Relaxed structures: Lu2Ti2O7

In Lu2Ti2O7, one Lu atom in 6 was replaced by Ca, La or Hf. All runs used one cell of 33 atoms, in which the atoms and the lattice relaxed.

Lu2Ti2O7 (C2/m), relaxed in PBEsol:
{"group": "C2/m", "cell": {"a": 6.562, "b": 9.202, "c": 5.209, "beta": 100.77}, "sites": [["Lu", "4g", 0, 0.3119, 0], ["O", "2c", 0, 0, 0.5], ["O", "4i", 0.0716, 0.5, 0.2751], ["O", "8j", 0.2308, 0.1661, 0.2049], ["Ti", "4i", 0.25, 0, 0.3987]]}

Lu2Ti2O7 (C2/m), relaxed in r2SCAN+D3(BJ):
{"group": "C2/m", "cell": {"a": 6.594, "b": 9.181, "c": 5.203, "beta": 100.8}, "sites": [["Lu", "4g", 0, 0.311, 0], ["O", "2c", 0, 0, 0.5], ["O", "4i", 0.0725, 0.5, 0.2747], ["O", "8j", 0.2321, 0.1665, 0.2067], ["Ti", "4i", 0.2494, 0, 0.4004]]}

Lu2Ti2O7 (C2/m), relaxed in PBE0:
{"group": "C2/m", "cell": {"a": 6.604, "b": 9.257, "c": 5.214, "beta": 101.01}, "sites": [["Lu", "4g", 0, 0.3119, 0], ["O", "2c", 0, 0, 0.5], ["O", "4i", 0.0741, 0.5, 0.2774], ["O", "8j", 0.2308, 0.164, 0.2046], ["Ti", "4i", 0.2474, 0, 0.3987]]}

Ca substituting for Lu in Lu2Ti2O7 (C2/m), 1 in 6, spin-polarized, relaxed in r2SCAN:
{"group": "C2", "cell": {"a": 13.387, "b": 9.27, "c": 7.62, "beta": 92.75}, "sites": [["Ca", "2a", 0, 0.9745, 0], ["Lu", "2a", 0, 0.3532, 0], ["Lu", "4c", 0.1666, 0.4781, 0.3331], ["Lu", "4c", 0.1667, 0.8542, 0.3357], ["O", "2b", 0, 0.167, 0.5], ["O", "4c", 0.0092, 0.501, 0.2207], ["O", "4c", 0.0114, 0.8295, 0.238], ["O", "4c", 0.0736, 0.1734, 0.8604], ["O", "4c", 0.1021, 0.6624, 0.4788], ["O", "4c", 0.1567, 0.3301, 0.1162], ["O", "4c", 0.1637, 0.6752, 0.8442], ["O", "4c", 0.1661, 0.0026, 0.1185], ["O", "4c", 0.1751, 0.9997, 0.5579], ["O", "4c", 0.1757, 0.3312, 0.5538], ["O", "4c", 0.233, 0.6658, 0.1963], ["Ti", "4c", 0.0509, 0.6658, 0.7029], ["Ti", "4c", 0.1172, 0.1665, 0.6328], ["Ti", "4c", 0.215, 0.167, 0.031]]}

Ca substituting for Lu in Lu2Ti2O7 (C2/m), 1 in 6, spin-polarized, relaxed in PBEsol:
{"group": "C2", "cell": {"a": 13.33, "b": 9.256, "c": 7.592, "beta": 93.01}, "sites": [["Ca", "2a", 0, 0.9753, 0], ["Lu", "2a", 0, 0.3527, 0], ["Lu", "4c", 0.1666, 0.854, 0.3351], ["Lu", "4c", 0.1666, 0.4786, 0.3332], ["O", "2b", 0, 0.1668, 0.5], ["O", "4c", 0.0095, 0.5012, 0.2194], ["O", "4c", 0.0111, 0.8305, 0.2367], ["O", "4c", 0.0734, 0.1736, 0.8609], ["O", "4c", 0.101, 0.6625, 0.4768], ["O", "4c", 0.1568, 0.3298, 0.1174], ["O", "4c", 0.1638, 0.6741, 0.8426], ["O", "4c", 0.1658, 0.002, 0.1182], ["O", "4c", 0.1752, 0.9997, 0.5568], ["O", "4c", 0.1756, 0.3314, 0.5531], ["O", "4c", 0.2336, 0.6657, 0.197], ["Ti", "4c", 0.0495, 0.6662, 0.7019], ["Ti", "4c", 0.1179, 0.1666, 0.6331], ["Ti", "4c", 0.2149, 0.1666, 0.0317]]}

Ca substituting for Lu in Lu2Ti2O7 (C2/m), 1 in 6, spin-polarized, relaxed in r2SCAN+D3(BJ):
{"group": "C2", "cell": {"a": 13.34, "b": 9.228, "c": 7.613, "beta": 92.71}, "sites": [["Ca", "2a", 0, 0.9739, 0], ["Lu", "2a", 0, 0.3536, 0], ["Lu", "4c", 0.1666, 0.4775, 0.3332], ["Lu", "4c", 0.1667, 0.8547, 0.3357], ["O", "2b", 0, 0.1669, 0.5], ["O", "4c", 0.0089, 0.5004, 0.2214], ["O", "4c", 0.0111, 0.8308, 0.2389], ["O", "4c", 0.0733, 0.173, 0.861], ["O", "4c", 0.1022, 0.6626, 0.4783], ["O", "4c", 0.157, 0.3309, 0.1153], ["O", "4c", 0.1635, 0.6755, 0.8445], ["O", "4c", 0.1664, 0.0019, 0.1179], ["O", "4c", 0.1749, 0.9988, 0.5588], ["O", "4c", 0.1754, 0.3318, 0.5547], ["O", "4c", 0.233, 0.6658, 0.1968], ["Ti", "4c", 0.0509, 0.666, 0.7022], ["Ti", "4c", 0.117, 0.1662, 0.6336], ["Ti", "4c", 0.2151, 0.167, 0.0303]]}

La substituting for Lu in Lu2Ti2O7 (C2/m), 1 in 6, relaxed in r2SCAN:
{"group": "C2", "cell": {"a": 13.414, "b": 9.232, "c": 7.706, "beta": 91.16}, "sites": [["La", "2a", 0, 0.9612, 0], ["Lu", "2a", 0, 0.3561, 0], ["Lu", "4c", 0.1665, 0.4767, 0.3302], ["Lu", "4c", 0.1712, 0.8542, 0.3443], ["O", "2b", 0, 0.1587, 0.5], ["O", "4c", 0.0086, 0.5006, 0.2238], ["O", "4c", 0.017, 0.8281, 0.2534], ["O", "4c", 0.0704, 0.1717, 0.8588], ["O", "4c", 0.1084, 0.6581, 0.4873], ["O", "4c", 0.1563, 0.6905, 0.8579], ["O", "4c", 0.1574, 0.3333, 0.1078], ["O", "4c", 0.1701, 0.0068, 0.1253], ["O", "4c", 0.1739, 0.3275, 0.548], ["O", "4c", 0.1758, 0.9966, 0.5668], ["O", "4c", 0.2337, 0.6673, 0.196], ["Ti", "4c", 0.0538, 0.6645, 0.7032], ["Ti", "4c", 0.1148, 0.1645, 0.6309], ["Ti", "4c", 0.2212, 0.1716, 0.0324]]}

La substituting for Lu in Lu2Ti2O7 (C2/m), 1 in 6, relaxed in PBEsol:
{"group": "C2", "cell": {"a": 13.362, "b": 9.234, "c": 7.664, "beta": 91.68}, "sites": [["La", "2a", 0, 0.9645, 0], ["Lu", "2a", 0, 0.3558, 0], ["Lu", "4c", 0.1667, 0.4775, 0.3301], ["Lu", "4c", 0.1708, 0.8537, 0.3432], ["O", "2b", 0, 0.1601, 0.5], ["O", "4c", 0.0089, 0.5001, 0.2228], ["O", "4c", 0.0161, 0.829, 0.2503], ["O", "4c", 0.0712, 0.1722, 0.8602], ["O", "4c", 0.106, 0.6587, 0.4836], ["O", "4c", 0.1575, 0.3332, 0.1093], ["O", "4c", 0.1578, 0.6862, 0.8531], ["O", "4c", 0.169, 0.0059, 0.1247], ["O", "4c", 0.1741, 0.3282, 0.5475], ["O", "4c", 0.1757, 0.9974, 0.5646], ["O", "4c", 0.234, 0.6674, 0.1965], ["Ti", "4c", 0.0521, 0.6642, 0.7014], ["Ti", "4c", 0.1159, 0.1651, 0.6312], ["Ti", "4c", 0.22, 0.171, 0.0326]]}

La substituting for Lu in Lu2Ti2O7 (C2/m), 1 in 6, relaxed in r2SCAN+D3(BJ):
{"group": "C2", "cell": {"a": 13.359, "b": 9.177, "c": 7.708, "beta": 91.12}, "sites": [["La", "2a", 0, 0.959, 0], ["Lu", "2a", 0, 0.3567, 0], ["Lu", "4c", 0.1662, 0.476, 0.3303], ["Lu", "4c", 0.1714, 0.8548, 0.3448], ["O", "2b", 0, 0.1577, 0.5], ["O", "4c", 0.0082, 0.5, 0.2248], ["O", "4c", 0.0168, 0.8292, 0.2558], ["O", "4c", 0.0703, 0.171, 0.8599], ["O", "4c", 0.1096, 0.658, 0.4883], ["O", "4c", 0.1554, 0.6924, 0.8613], ["O", "4c", 0.1576, 0.3345, 0.1065], ["O", "4c", 0.1704, 0.0066, 0.1253], ["O", "4c", 0.1732, 0.3279, 0.5487], ["O", "4c", 0.1755, 0.995, 0.5686], ["O", "4c", 0.2339, 0.6672, 0.1971], ["Ti", "4c", 0.0547, 0.6649, 0.7033], ["Ti", "4c", 0.1146, 0.1638, 0.632], ["Ti", "4c", 0.2211, 0.1718, 0.0309]]}

La substituting for Lu in Lu2Ti2O7 (C2/m), 1 in 6, relaxed in PBE0:
{"group": "C2", "cell": {"a": 13.435, "b": 9.283, "c": 7.684, "beta": 91.11}, "sites": [["La", "2a", 0, 0.9649, 0], ["Lu", "2a", 0, 0.3557, 0], ["Lu", "4c", 0.1667, 0.4776, 0.3302], ["Lu", "4c", 0.1705, 0.8537, 0.3431], ["O", "2b", 0, 0.1609, 0.5], ["O", "4c", 0.0089, 0.502, 0.2231], ["O", "4c", 0.0163, 0.8257, 0.2483], ["O", "4c", 0.0704, 0.1723, 0.8564], ["O", "4c", 0.1068, 0.6587, 0.4869], ["O", "4c", 0.1574, 0.331, 0.1092], ["O", "4c", 0.1583, 0.6859, 0.8525], ["O", "4c", 0.1687, 0.0077, 0.1235], ["O", "4c", 0.1746, 0.3267, 0.5483], ["O", "4c", 0.1757, 0, 0.5642], ["O", "4c", 0.2334, 0.6675, 0.1934], ["Ti", "4c", 0.0534, 0.664, 0.7038], ["Ti", "4c", 0.1148, 0.1656, 0.629], ["Ti", "4c", 0.2211, 0.171, 0.0344]]}

La substituting for Lu in Lu2Ti2O7 (C2/m), 1 in 6, relaxed in HSE06:
{"group": "C2", "cell": {"a": 13.436, "b": 9.287, "c": 7.681, "beta": 91.16}, "sites": [["La", "2a", 0, 0.9652, 0], ["Lu", "2a", 0, 0.3556, 0], ["Lu", "4c", 0.1667, 0.4777, 0.3302], ["Lu", "4c", 0.1704, 0.8536, 0.343], ["O", "2b", 0, 0.161, 0.5], ["O", "4c", 0.0089, 0.502, 0.2229], ["O", "4c", 0.0162, 0.8257, 0.248], ["O", "4c", 0.0705, 0.1723, 0.8565], ["O", "4c", 0.1066, 0.6588, 0.4867], ["O", "4c", 0.1574, 0.331, 0.1094], ["O", "4c", 0.1584, 0.6856, 0.8522], ["O", "4c", 0.1687, 0.0076, 0.1235], ["O", "4c", 0.1746, 0.3268, 0.5482], ["O", "4c", 0.1757, 0.0001, 0.564], ["O", "4c", 0.2334, 0.6675, 0.1934], ["Ti", "4c", 0.0532, 0.6639, 0.7038], ["Ti", "4c", 0.1149, 0.1657, 0.6289], ["Ti", "4c", 0.221, 0.171, 0.0345]]}

Hf substituting for Lu in Lu2Ti2O7 (C2/m), 1 in 6, spin-polarized, relaxed in r2SCAN:
{"group": "C2", "cell": {"a": 13.327, "b": 9.177, "c": 7.593, "beta": 93.3}, "sites": [["Hf", "2a", 0, 0.9795, 0], ["Lu", "2a", 0, 0.3539, 0], ["Lu", "4c", 0.1673, 0.8569, 0.328], ["Lu", "4c", 0.1674, 0.4786, 0.3324], ["O", "2b", 0, 0.169, 0.5], ["O", "4c", 0.0048, 0.8404, 0.2074], ["O", "4c", 0.0078, 0.4938, 0.2267], ["O", "4c", 0.0608, 0.1589, 0.8587], ["O", "4c", 0.0987, 0.6732, 0.4627], ["O", "4c", 0.1517, 0.9987, 0.1014], ["O", "4c", 0.16, 0.335, 0.1064], ["O", "4c", 0.1674, 0.6597, 0.8253], ["O", "4c", 0.1746, 0.3347, 0.558], ["O", "4c", 0.1747, 0.0034, 0.5508], ["O", "4c", 0.2365, 0.6671, 0.192], ["Ti", "4c", 0.0441, 0.6645, 0.6918], ["Ti", "4c", 0.1166, 0.1671, 0.6344], ["Ti", "4c", 0.2202, 0.1667, 0.039]]}

Hf substituting for Lu in Lu2Ti2O7 (C2/m), 1 in 6, spin-polarized, relaxed in PBEsol:
{"group": "C2", "cell": {"a": 13.27, "b": 9.153, "c": 7.573, "beta": 93.57}, "sites": [["Hf", "2a", 0, 0.9793, 0], ["Lu", "2a", 0, 0.3538, 0], ["Lu", "4c", 0.1671, 0.8563, 0.3286], ["Lu", "4c", 0.1672, 0.479, 0.3329], ["O", "2b", 0, 0.1688, 0.5], ["O", "4c", 0.0046, 0.8396, 0.2074], ["O", "4c", 0.0074, 0.4941, 0.2262], ["O", "4c", 0.0618, 0.1589, 0.8604], ["O", "4c", 0.0985, 0.6727, 0.4637], ["O", "4c", 0.1518, 0.998, 0.1027], ["O", "4c", 0.1599, 0.3359, 0.1071], ["O", "4c", 0.1674, 0.6605, 0.8264], ["O", "4c", 0.1744, 0.3356, 0.5582], ["O", "4c", 0.1747, 0.0028, 0.5505], ["O", "4c", 0.2364, 0.6669, 0.1935], ["Ti", "4c", 0.045, 0.6645, 0.6929], ["Ti", "4c", 0.1173, 0.1672, 0.635], ["Ti", "4c", 0.2187, 0.1671, 0.0371]]}

Hf substituting for Lu in Lu2Ti2O7 (C2/m), 1 in 6, spin-polarized, relaxed in r2SCAN+D3(BJ):
{"group": "C2", "cell": {"a": 13.285, "b": 9.139, "c": 7.585, "beta": 93.25}, "sites": [["Hf", "2a", 0, 0.9792, 0], ["Lu", "2a", 0, 0.3544, 0], ["Lu", "4c", 0.1673, 0.8575, 0.328], ["Lu", "4c", 0.1674, 0.4782, 0.3324], ["O", "2b", 0, 0.1693, 0.5], ["O", "4c", 0.0046, 0.8408, 0.2082], ["O", "4c", 0.0075, 0.4926, 0.228], ["O", "4c", 0.0607, 0.1591, 0.859], ["O", "4c", 0.0989, 0.6731, 0.4624], ["O", "4c", 0.152, 0.998, 0.1005], ["O", "4c", 0.1604, 0.336, 0.1053], ["O", "4c", 0.1674, 0.6595, 0.825], ["O", "4c", 0.1744, 0.0028, 0.5516], ["O", "4c", 0.1745, 0.3355, 0.5587], ["O", "4c", 0.2363, 0.6672, 0.1923], ["Ti", "4c", 0.0442, 0.6643, 0.6911], ["Ti", "4c", 0.1164, 0.1674, 0.635], ["Ti", "4c", 0.2204, 0.1668, 0.0384]]}

Hf substituting for Lu in Lu2Ti2O7 (C2/m), 1 in 6, spin-polarized, relaxed in PBE0:
{"group": "C2", "cell": {"a": 13.333, "b": 9.209, "c": 7.579, "beta": 93.29}, "sites": [["Hf", "2a", 0, 0.9806, 0], ["Lu", "2a", 0, 0.3533, 0], ["Lu", "4c", 0.1677, 0.4782, 0.3318], ["Lu", "4c", 0.1678, 0.8571, 0.3271], ["O", "2b", 0, 0.1686, 0.5], ["O", "4c", 0.0055, 0.8402, 0.2068], ["O", "4c", 0.0083, 0.4949, 0.2266], ["O", "4c", 0.0599, 0.1582, 0.8565], ["O", "4c", 0.0987, 0.6738, 0.462], ["O", "4c", 0.1519, 0.001, 0.1015], ["O", "4c", 0.1605, 0.3327, 0.1066], ["O", "4c", 0.1669, 0.6597, 0.8246], ["O", "4c", 0.1744, 0.3326, 0.5574], ["O", "4c", 0.1747, 0.005, 0.5502], ["O", "4c", 0.2372, 0.6671, 0.1898], ["Ti", "4c", 0.0415, 0.6651, 0.6897], ["Ti", "4c", 0.1162, 0.1668, 0.6334], ["Ti", "4c", 0.2219, 0.1664, 0.0416]]}

Hf substituting for Lu in Lu2Ti2O7 (C2/m), 1 in 6, spin-polarized, relaxed in HSE06:
{"group": "C2", "cell": {"a": 13.333, "b": 9.212, "c": 7.579, "beta": 93.32}, "sites": [["Hf", "2a", 0, 0.9806, 0], ["Lu", "2a", 0, 0.3532, 0], ["Lu", "4c", 0.1676, 0.4783, 0.3318], ["Lu", "4c", 0.1678, 0.857, 0.3272], ["O", "2b", 0, 0.1686, 0.5], ["O", "4c", 0.0054, 0.8402, 0.2067], ["O", "4c", 0.0083, 0.495, 0.2264], ["O", "4c", 0.06, 0.1582, 0.8566], ["O", "4c", 0.0986, 0.6738, 0.4622], ["O", "4c", 0.1518, 0.001, 0.1018], ["O", "4c", 0.1604, 0.3327, 0.1068], ["O", "4c", 0.1669, 0.6597, 0.8248], ["O", "4c", 0.1744, 0.3326, 0.5573], ["O", "4c", 0.1748, 0.005, 0.5501], ["O", "4c", 0.2372, 0.6671, 0.19], ["Ti", "4c", 0.0417, 0.6651, 0.6901], ["Ti", "4c", 0.1163, 0.1667, 0.6334], ["Ti", "4c", 0.2217, 0.1664, 0.0415]]}
